Relaxed structures: Cs2SnCl6

Biaxial strain was applied to Cs2SnCl6 in the (001) plane. Positive strain is tensile. The atoms and the rest of the lattice relaxed, so that the only stress is the imposed one.

Cs2SnCl6 (Fm-3m), relaxed in AM05 (VASP):
{"group": "Fm-3m", "cell": {"a": 10.68}, "sites": [["Cl", "24e", 0, 0, 0.2297], ["Cs", "8c", 0.25, 0.25, 0.25], ["Sn", "4a", 0, 0, 0]]}

Cs2SnCl6 (Fm-3m), -1.5% biaxial strain in the (001) plane, relaxed in r2SCAN (VASP):
{"group": "I4/mmm", "cell": {"a": 7.284, "c": 10.604}, "sites": [["Cl", "4e", 0, 0, 0.232], ["Cl", "8h", 0.2378, 0.2378, 0], ["Cs", "4d", 0, 0.5, 0.25], ["Sn", "2a", 0, 0, 0]]}

Cs2SnCl6 (Fm-3m), -1.5% biaxial strain in the (001) plane, relaxed in PBEsol (Quantum ESPRESSO):
{"group": "I4/mmm", "cell": {"a": 7.205, "c": 10.492}, "sites": [["Cl", "4e", 0, 0, 0.2341], ["Cl", "8h", 0.2401, 0.2401, 0], ["Cs", "4d", 0, 0.5, 0.25], ["Sn", "2a", 0, 0, 0]]}

Cs2SnCl6 (Fm-3m), -1.5% biaxial strain in the (001) plane, relaxed in AM05 (VASP):
{"group": "I4/mmm", "cell": {"a": 7.441, "c": 10.814}, "sites": [["Cl", "4e", 0, 0, 0.2274], ["Cl", "8h", 0.2328, 0.2328, 0], ["Cs", "4d", 0, 0.5, 0.25], ["Sn", "2a", 0, 0, 0]]}

Cs2SnCl6 (Fm-3m), -0.75% biaxial strain in the (001) plane, relaxed in r2SCAN (VASP):
{"group": "I4/mmm", "cell": {"a": 7.339, "c": 10.531}, "sites": [["Cl", "4e", 0, 0, 0.2333], ["Cl", "8h", 0.2362, 0.2362, 0], ["Cs", "4d", 0, 0.5, 0.25], ["Sn", "2a", 0, 0, 0]]}

Cs2SnCl6 (Fm-3m), -0.75% biaxial strain in the (001) plane, relaxed in PBEsol (Quantum ESPRESSO):
{"group": "I4/mmm", "cell": {"a": 7.26, "c": 10.424}, "sites": [["Cl", "4e", 0, 0, 0.2354], ["Cl", "8h", 0.2385, 0.2385, 0], ["Cs", "4d", 0, 0.5, 0.25], ["Sn", "2a", 0, 0, 0]]}

Cs2SnCl6 (Fm-3m), -0.75% biaxial strain in the (001) plane, relaxed in AM05 (VASP):
{"group": "I4/mmm", "cell": {"a": 7.498, "c": 10.747}, "sites": [["Cl", "4e", 0, 0, 0.2285], ["Cl", "8h", 0.2312, 0.2312, 0], ["Cs", "4d", 0, 0.5, 0.25], ["Sn", "2a", 0, 0, 0]]}

Cs2SnCl6 (Fm-3m), +0.75% biaxial strain in the (001) plane, relaxed in r2SCAN (VASP):
{"group": "I4/mmm", "cell": {"a": 7.45, "c": 10.379}, "sites": [["Cl", "4e", 0, 0, 0.2362], ["Cl", "8h", 0.2331, 0.2331, 0], ["Cs", "4d", 0, 0.5, 0.25], ["Sn", "2a", 0, 0, 0]]}

Cs2SnCl6 (Fm-3m), +0.75% biaxial strain in the (001) plane, relaxed in PBEsol (Quantum ESPRESSO):
{"group": "I4/mmm", "cell": {"a": 7.369, "c": 10.283}, "sites": [["Cl", "4e", 0, 0, 0.2381], ["Cl", "8h", 0.2354, 0.2354, 0], ["Cs", "4d", 0, 0.5, 0.25], ["Sn", "2a", 0, 0, 0]]}

Cs2SnCl6 (Fm-3m), +0.75% biaxial strain in the (001) plane, relaxed in AM05 (VASP):
{"group": "I4/mmm", "cell": {"a": 7.611, "c": 10.61}, "sites": [["Cl", "4e", 0, 0, 0.231], ["Cl", "8h", 0.2281, 0.2281, 0], ["Cs", "4d", 0, 0.5, 0.25], ["Sn", "2a", 0, 0, 0]]}

Cs2SnCl6 (Fm-3m), +1.5% biaxial strain in the (001) plane, relaxed in r2SCAN (VASP):
{"group": "I4/mmm", "cell": {"a": 7.505, "c": 10.306}, "sites": [["Cl", "4e", 0, 0, 0.2376], ["Cl", "8h", 0.2316, 0.2316, 0], ["Cs", "4d", 0, 0.5, 0.25], ["Sn", "2a", 0, 0, 0]]}

Cs2SnCl6 (Fm-3m), +1.5% biaxial strain in the (001) plane, relaxed in PBEsol (Quantum ESPRESSO):
{"group": "I4/mmm", "cell": {"a": 7.424, "c": 10.211}, "sites": [["Cl", "4e", 0, 0, 0.2395], ["Cl", "8h", 0.2338, 0.2338, 0], ["Cs", "4d", 0, 0.5, 0.25], ["Sn", "2a", 0, 0, 0]]}

Cs2SnCl6 (Fm-3m), +1.5% biaxial strain in the (001) plane, relaxed in AM05 (VASP):
{"group": "I4/mmm", "cell": {"a": 7.668, "c": 10.551}, "sites": [["Cl", "4e", 0, 0, 0.2321], ["Cl", "8h", 0.2266, 0.2266, 0], ["Cs", "4d", 0, 0.5, 0.25], ["Sn", "2a", 0, 0, 0]]}

Cs2SnCl6 (Fm-3m), +1.5% biaxial strain in the (001) plane, other dimensions held, relaxed in r2SCAN (VASP):
{"group": "I4/mmm", "cell": {"a": 7.505, "c": 10.457}, "sites": [["Cl", "4e", 0, 0, 0.2345], ["Cl", "8h", 0.2316, 0.2316, 0], ["Cs", "4d", 0, 0.5, 0.25], ["Sn", "2a", 0, 0, 0]]}

Cs2SnCl6 (Fm-3m), +1.5% biaxial strain in the (001) plane, other dimensions held, relaxed in PBEsol (Quantum ESPRESSO):
{"group": "I4/mmm", "cell": {"a": 7.424, "c": 10.344}, "sites": [["Cl", "4e", 0, 0, 0.2368], ["Cl", "8h", 0.2338, 0.2338, 0], ["Cs", "4d", 0, 0.5, 0.25], ["Sn", "2a", 0, 0, 0]]}

Cs2SnCl6 (Fm-3m), +1.5% biaxial strain in the (001) plane, other dimensions held, relaxed in AM05 (VASP):
{"group": "I4/mmm", "cell": {"a": 7.668, "c": 10.684}, "sites": [["Cl", "4e", 0, 0, 0.2295], ["Cl", "8h", 0.2266, 0.2266, 0], ["Cs", "4d", 0, 0.5, 0.25], ["Sn", "2a", 0, 0, 0]]}
